MgPt2Si2 (C2/m)

The starting structure is a calculated one from the Alexandria database (agm002286101).

How was it computed?
The DFT code relaxed the cell in r2SCAN, with the DFT code's soft PAW datasets, plane waves to 500 eV, Gaussian smearing of 0.1 eV. A copy was also relaxed with the hybrid HSE06.

Computing times, on virtual CPUs of a shared AMD EPYC server
Method | k-points | One run
r2SCAN | 10×10×9 | 89 s on 1 CPU
r2SCAN+SOC | 10×10×9 | 1.7 min on 2 CPUs
HSE06 | 8×8×7 | 56 s on 4 CPUs
HSE12 | 8×8×7 | 53 s on 4 CPUs
One run is the wall time to compute the 5-atom cell from scratch, at fixed geometry with those k-points, plus any analysis of its bands, orbitals and charges, which differs between methods.

The plasma energy is the unscreened one, from the bands' slopes on the Fermi surface, which was sampled on a fine grid of its own, and not on the k-mesh. It is not the plasmon's energy, which is shifted by transitions between bands. Among metals that have been measured, Drude fits to optical data mostly come within 10% of such values for simple and noble metals. They are up to about 40% lower for transition metals and their compounds, and lower still for strongly correlated ones. The mean over directions is a root mean square. Spin-orbit coupling can matter with Pt: in tests on metals with 5d elements, it lowered the plasma energy by 5% typically and 17% at most. The resistivity is only the part that phonons cause in a perfect, ordered crystal, by the Boltzmann equation with harmonic phonons and no thermal expansion. In tests, half of 74 compounds measured 1.1 to 2 times r2SCAN's value, or 1.2 to 2.1 times PBEsol's, in part from their defects. A quarter measured more, carbides often several times as much, and a few about a third less than was computed. Spin-orbit coupling is left out, and can matter with Pt: in tests with Ta, W, Re, Ir and Pt, leaving it out put the resistivity 4 to 36% low. The mean over directions is the inverse of the mean conductivity, and is near a polycrystal's value. HSE06 tends to make a metal's bands too wide and its moments too large, so a GGA is often nearer to measurement.

What does the calculation predict?
Property | r2SCAN | HSE06
Formation energy (eV/atom) | −0.728 | −0.804
Volume per atom (Å³) | 16.48 | 16.40
Resistivity from phonons at 300 K (mean over directions), in μΩ cm | 23.4 | n/a
Drude plasma energy (mean over directions), in eV | 4.54 | n/a

It has no band gap in r2SCAN. It has none in HSE06 or HSE12 either.

What is known of its stability?
At 0 K, r2SCAN finds no imaginary vibration in a supercell of 135 atoms.

Where are the atoms?
The crystal is monoclinic (C2/m). Its primitive cell in JSON:
{"lattice_angstrom": [[2.7444, -3.425, 0.0094], [2.7444, 3.425, 0.0094], [-2.0007, 0.0, 4.3753]], "species": ["Mg", "Si", "Si", "Pt", "Pt"], "fractional": [[0.0, 0.0, 0.0], [0.3948, 0.3948, 0.7254], [0.6052, 0.6052, 0.2746], [0.7913, 0.2087, 0.5], [0.2087, 0.7913, 0.5]]}